Computed properties of ThY (Pm-3m)

ThY was derived from ThDy (Pm-3m) by replacing Dy by Y.

How was it computed?
PBEsol: plane-wave DFT (our DFT code), gave the structure
SevenNet-0: machine-learned potential, relaxed for itself

Computing times, on virtual CPUs of a shared Intel Xeon (Granite Rapids) server
Method | k-points | One run
PBEsol (our DFT code) | 10×10×10 | 8.2 s on 1 CPU
SevenNet-0 | n/a | under 1 s on 1 CPU
One run is the wall time to compute the 2-atom cell from scratch, at fixed geometry with those k-points, plus any analysis of its bands, orbitals and charges, which differs between methods.

A machine-learned potential finds that this structure, once disturbed, distorts and gains at least 104 meV per atom. The Fermi velocity is from interpolated bands, which at times puts it 10 to 20% too low. The density of states is a broadened average over interpolated bands, and can be 20% or more from the value at the Fermi level itself.

Where are the atoms?
The crystal is cubic (Pm-3m). Its primitive cell in JSON:
{"lattice_angstrom": [[3.9497, 0.0, 0.0], [0.0, 3.9497, 0.0], [0.0, 0.0, 3.9497]], "species": ["Y", "Th"], "fractional": [[0.0, 0.0, 0.0], [0.5, 0.5, 0.5]]}

What does the calculation predict?
Property | PBEsol | SevenNet-0
Formation energy (eV/atom) | 0.151 | 0.130
Volume per atom (Å³) | 30.81 | 32.09
Density of states at E_F (states/eV per atom) | 1.56 | n/a
Highest phonon at Γ (cm⁻¹) | 131 | 70
Mean Fermi velocity (10⁵ m/s) | 3.5 | n/a

It has no band gap in PBEsol, and the states at the Fermi level are mainly Th d and Y d. r2SCAN in our DFT code has no result, as its electronic state failed the program's own checks.

What is known of its stability?
At 0 K, PBEsol finds it unstable against strain, though PBEsol in the program VASP finds no imaginary vibration at the zone centre. In PBEsol it is unstable against its elements.